Crystal record: Mn2Co5Pt3 (P3m1)

Mn2Co5Pt3 was modelled from Fe2Co5Pd3 (P3m1; itself made from Co by substitution) by replacing Pd by Pt, then replacing Fe by Mn.

How was it computed?
VASP relaxed the cell in PBEsol, with PBE PAW potentials (Mn_pv, Co, Pt), a 500 eV cutoff, Gaussian smearing of 0.1 eV. A copy was also relaxed with the machine-learned potential PET-OMat-S.

Computing times, on virtual CPUs of a shared server
Method | k-points | One run
PBEsol (VASP) | 15×15×2 | 3.4 min on 16 CPUs
PET-OMat-S | n/a | under 1 s on 1 CPU
One run is the wall time to compute the 10-atom cell from scratch, at fixed geometry with those k-points, plus any analysis of its bands, orbitals and charges, which differs between methods.

The formation energy's elemental references include antiferromagnetic fcc Mn. The spins were started parallel, and another order may lie lower.

Where are the atoms?
The crystal is trigonal (P3m1). Its primitive cell in POSCAR format:
Mn2Co5Pt3
1.0
2.5911 0 0
-1.2956 2.244 0
0 0 20.5799
Mn Co Pt
2 5 3
Direct
0 0 0.1661
0.6667 0.3333 0.4417
0.6667 0.3333 0.0765
0.6667 0.3333 0.2562
0 0 0.3514
0 0 0.5324
0.6667 0.3333 0.625
0 0 0.7288
0.6667 0.3333 0.8502
0 0 0.9717

What does the calculation predict?
Property | Method and value
Formation energy (eV/atom) | PET-OMat-S gives 0.089
Volume per atom (Å³) | PET-OMat-S gives 12.60
Bulk modulus (GPa) | PET-OMat-S gives 179

What is known of its stability?
At 0 K, PET-OMat-S finds no imaginary vibration at the zone centre. In PBEsol it is unstable against its elements.